Relaxed structures: BaGa

The amount of Sn in BaGa was varied, by putting it in place of one Ga atom in cells of 64, 32 and 8 atoms. In each cell the atoms and the lattice relaxed.

BaGa (I4/mmm), relaxed in optPBE-vdW (VASP):
{"group": "I4/mmm", "cell": {"a": 7.553, "c": 9.164}, "sites": [["Ba", "4d", 0, 0.5, 0.25], ["Ba", "4e", 0, 0, 0.1854], ["Ga", "8h", 0.1826, 0.1826, 0.5]]}

BaGa (I4/mmm), relaxed in HSE06 (our DFT code):
{"group": "I4/mmm", "cell": {"a": 7.522, "c": 9.218}, "sites": [["Ba", "4d", 0, 0.5, 0.25], ["Ba", "4e", 0, 0, 0.1831], ["Ga", "8h", 0.1776, 0.1776, 0.5]]}

BaGa (I4/mmm), relaxed in optB88-vdW (CP2K):
{"group": "I4/mmm", "cell": {"a": 7.545, "c": 9.179}, "sites": [["Ba", "4d", 0, 0.5, 0.25], ["Ba", "4e", 0, 0, 0.1849], ["Ga", "8h", 0.1815, 0.1815, 0.5]]}

Sn substituting for Ga in BaGa (I4/mmm), 3.12% Sn, relaxed in r2SCAN (our DFT code):
{"group": "Fmm2", "cell": {"a": 18.675, "b": 20.554, "c": 21.638}, "sites": [["Ba", "8d", 0.0899, 0, 0.5007], ["Ba", "8d", 0.0906, 0, 0.9998], ["Ba", "8d", 0.1557, 0, 0.7492], ["Ba", "8d", 0.1618, 0, 0.2507], ["Ba", "16e", 0.0895, 0.2477, 0.2499], ["Ba", "16e", 0.1235, 0.1262, 0.6254], ["Ba", "16e", 0.1245, 0.125, 0.3754], ["Ba", "16e", 0.1259, 0.1244, 0.1251], ["Ba", "16e", 0.1272, 0.1269, 0.8745], ["Ba", "16e", 0.1601, 0.25, 0.5005], ["Ga", "4a", 0, 0, 0.1543], ["Ga", "4a", 0, 0, 0.3456], ["Ga", "4a", 0, 0, 0.659], ["Ga", "8b", 0.25, 0.25, 0.1541], ["Ga", "8b", 0.25, 0.25, 0.3452], ["Ga", "8c", 0, 0.0767, 0.25], ["Ga", "8c", 0, 0.0906, 0.7469], ["Ga", "8c", 0, 0.1723, 0.9996], ["Ga", "8c", 0, 0.1731, 0.5003], ["Ga", "8c", 0, 0.2486, 0.0953], ["Ga", "8c", 0, 0.2498, 0.4046], ["Ga", "8d", 0.2482, 0, 0.405], ["Ga", "8d", 0.2484, 0, 0.5953], ["Ga", "16e", 0.2485, 0.1726, 0.7497], ["Ga", "16e", 0.25, 0.0781, 0.5001], ["Sn", "4a", 0, 0, 0.8454]]}

Sn substituting for Ga in BaGa (I4/mmm), 3.12% Sn, relaxed in PBEsol (our DFT code):
{"group": "Fmm2", "cell": {"a": 18.084, "b": 20.744, "c": 20.785}, "sites": [["Ba", "8d", 0.0903, 0, 0.4998], ["Ba", "8d", 0.0914, 0, 0.0014], ["Ba", "8d", 0.1581, 0, 0.749], ["Ba", "8d", 0.1592, 0, 0.2503], ["Ba", "16e", 0.0908, 0.2496, 0.2499], ["Ba", "16e", 0.1243, 0.125, 0.6245], ["Ba", "16e", 0.1249, 0.125, 0.375], ["Ba", "16e", 0.1257, 0.125, 0.1251], ["Ba", "16e", 0.127, 0.1262, 0.8756], ["Ba", "16e", 0.1593, 0.2498, 0.5004], ["Ga", "4a", 0, 0, 0.1602], ["Ga", "4a", 0, 0, 0.3395], ["Ga", "4a", 0, 0, 0.6583], ["Ga", "8b", 0.25, 0.25, 0.1591], ["Ga", "8b", 0.25, 0.25, 0.3402], ["Ga", "8c", 0, 0.0902, 0.25], ["Ga", "8c", 0, 0.0932, 0.7475], ["Ga", "8c", 0, 0.16, 0.0004], ["Ga", "8c", 0, 0.1603, 0.4997], ["Ga", "8c", 0, 0.2497, 0.0901], ["Ga", "8c", 0, 0.2499, 0.41], ["Ga", "8d", 0.2489, 0, 0.4106], ["Ga", "8d", 0.249, 0, 0.5898], ["Ga", "16e", 0.2496, 0.1606, 0.7497], ["Ga", "16e", 0.2498, 0.0903, 0.5001], ["Sn", "4a", 0, 0, 0.8453]]}

Sn substituting for Ga in BaGa (I4/mmm), 6.25% Sn, relaxed in r2SCAN (our DFT code):
{"group": "Imm2", "cell": {"a": 10.328, "b": 18.684, "c": 10.827}, "sites": [["Ba", "4d", 0, 0.0901, 0.9999], ["Ba", "4d", 0, 0.1562, 0.5008], ["Ba", "4d", 0, 0.3382, 0.497], ["Ba", "4d", 0, 0.4103, 0.9994], ["Ba", "8e", 0.2464, 0.3722, 0.7507], ["Ba", "8e", 0.2484, 0.3759, 0.249], ["Ga", "2a", 0, 0, 0.6847], ["Ga", "2b", 0, 0.5, 0.3088], ["Ga", "2b", 0, 0.5, 0.6919], ["Ga", "4c", 0.1515, 0.5, 0.5001], ["Ga", "4c", 0.176, 0, 0.5067], ["Ga", "4d", 0, 0.248, 0.8092], ["Ga", "4d", 0, 0.2498, 0.1907], ["Ga", "8e", 0.1548, 0.2493, 0.0002], ["Sn", "2a", 0, 0, 0.3073]]}

Sn substituting for Ga in BaGa (I4/mmm), 6.25% Sn, relaxed in PBEsol (our DFT code):
{"group": "Imm2", "cell": {"a": 10.375, "b": 18.134, "c": 10.42}, "sites": [["Ba", "4d", 0, 0.0913, 0.9987], ["Ba", "4d", 0, 0.1585, 0.5026], ["Ba", "4d", 0, 0.3412, 0.4973], ["Ba", "4d", 0, 0.4094, 0.9994], ["Ba", "8e", 0.2476, 0.3724, 0.7492], ["Ba", "8e", 0.2494, 0.3754, 0.2506], ["Ga", "2a", 0, 0, 0.683], ["Ga", "2b", 0, 0.5, 0.3193], ["Ga", "2b", 0, 0.5, 0.6806], ["Ga", "4c", 0.1789, 0.5, 0.5], ["Ga", "4c", 0.1858, 0, 0.5052], ["Ga", "4d", 0, 0.2503, 0.8199], ["Ga", "4d", 0, 0.2513, 0.1803], ["Ga", "8e", 0.1793, 0.25, 0.0003], ["Sn", "2a", 0, 0, 0.3099]]}

Sn substituting for Ga in BaGa (I4/mmm), 25% Sn, relaxed in r2SCAN (our DFT code):
8
Lattice="-3.7414 3.7414 4.6806 3.7414 -3.7414 4.6806 3.826 3.826 -4.6806" pbc="T T T"
Ba 3.803 3.803 -2.957
Sn 2.345 2.345 0
Ba 3.773 0.032 2.34
Ba 0.032 3.773 2.34
Ba 3.803 3.803 2.957
Ga 1.326 -1.209 4.681
Ga -1.209 1.326 4.681
Ga 1.432 1.432 4.681

Sn substituting for Ga in BaGa (I4/mmm), 25% Sn, relaxed in PBEsol (our DFT code):
8
Lattice="-3.6956 3.6956 4.5784 3.6956 -3.6956 4.5784 3.7189 3.7189 -4.5784" pbc="T T T"
Ba 3.704 3.704 -2.891
Sn 2.313 2.313 0
Ba 3.698 0.003 2.289
Ba 0.003 3.698 2.289
Ba 3.704 3.704 2.891
Ga 1.405 -1.314 4.578
Ga -1.314 1.405 4.578
Ga 1.362 1.362 4.578

Sn substituting for Ga in BaGa (I4/mmm), 25% Sn, relaxed in optPBE-vdW (VASP):
8
Lattice="-3.7957 3.7957 4.6553 3.7957 -3.7957 4.6553 3.8265 3.8265 -4.6553" pbc="T T T"
Ba 3.813 3.813 -2.905
Sn 2.366 2.366 0
Ba 3.802 0.006 2.328
Ba 0.006 3.802 2.328
Ba 3.813 3.813 2.905
Ga 1.456 -1.369 4.655
Ga 1.418 1.418 4.655
Ga -1.369 1.456 4.655

Sn substituting for Ga in BaGa (I4/mmm), 25% Sn, relaxed in HSE06 (our DFT code):
8
Lattice="-3.745 3.745 4.6951 3.745 -3.745 4.6951 3.845 3.845 -4.6951" pbc="T T T"
Ba 3.821 3.821 -2.959
Sn 2.341 2.341 0
Ba 3.783 0.038 2.348
Ba 0.038 3.783 2.348
Ba 3.821 3.821 2.959
Ga 1.308 -1.193 4.695
Ga -1.193 1.308 4.695
Ga 1.462 1.462 4.695

Sn substituting for Ga in BaGa (I4/mmm), 25% Sn, relaxed in optB88-vdW (CP2K):
8
Lattice="-3.8023 3.8023 4.6583 3.8023 -3.8023 4.6583 3.8319 3.8319 -4.6583" pbc="T T T"
Ba 3.813 3.813 -2.901
Sn 2.354 2.354 0
Ba 3.801 -0.001 2.329
Ba -0.001 3.801 2.329
Ba 3.813 3.813 2.901
Ga 1.467 -1.371 4.658
Ga -1.371 1.467 4.658
Ga 1.45 1.45 4.658
